Crystal record: TiWCu2 (P4/mmm)

TiWCu2 was built from TiWRu2 (Pmmm; itself made from TaRu by substitution) by replacing Ru by Cu.

How was it computed?
Structure relaxed by PBEsol in the program VASP. Relaxed separately: the machine-learned potential MACE-MPA-0.

Computing times, on virtual CPUs of a shared server
Method | k-points | One run
PBEsol (VASP) | 13×13×6 | 88 s on 1 CPU
MACE-MPA-0 | n/a | under 1 s on 1 CPU
One run is the wall time to compute the 4-atom cell from scratch, at fixed geometry with those k-points, plus any analysis of its bands, orbitals and charges, which differs between methods.

The cell's proportions changed by 26% as it relaxed. The density of states is a broadened average over interpolated bands, and can be 20% or more from the value at the Fermi level itself. The Fermi velocity is from interpolated bands, which at times puts it 10 to 20% too low.

Where are the atoms?
The crystal is tetragonal (P4/mmm). Its primitive cell in POSCAR format:
TiWCu2
1.0
2.6843 0 0
0 2.6843 0
0 0 7.5527
Ti Cu W
1 2 1
Direct
0.5 0.5 0.5
0 0 0.7501
0 0 0.2499
0.5 0.5 0

What does the calculation predict?
Formation energy (eV/atom): PBEsol gives 0.160, MACE-MPA-0 gives 0.146
Volume per atom (Å³): PBEsol gives 13.60, MACE-MPA-0 gives 14.28
Bulk modulus (GPa): MACE-MPA-0 gives 151
Density of states at E_F (states/eV per atom): PBEsol gives 1.03
Mean Fermi velocity (10⁵ m/s): PBEsol gives 3.4

It has no band gap in PBEsol, and the states at the Fermi level are mainly Ti d and W d.

What is known of its stability?
At 0 K, MACE-MPA-0 finds no imaginary vibration in a supercell of 64 atoms. In PBEsol it is unstable against its elements.